Relaxed structures: ZnGeN2

In ZnGeN2, every Ge atom was replaced by Si or Sn. Each began in the structure of ZnGeN2, and the atoms and the lattice relaxed within its symmetry.

ZnSnN2 (P-6m2), held on the lattice of ZnGeN2, relaxed in PBE+D3(BJ) (VASP):
{"group": "P-6m2", "cell": {"a": 3.254, "c": 5.653}, "sites": [["N", "1d", "1/3", "2/3", 0.5], ["N", "1e", "2/3", "1/3", 0], ["Sn", "1a", 0, 0, 0], ["Zn", "1b", 0, 0, 0.5]]}
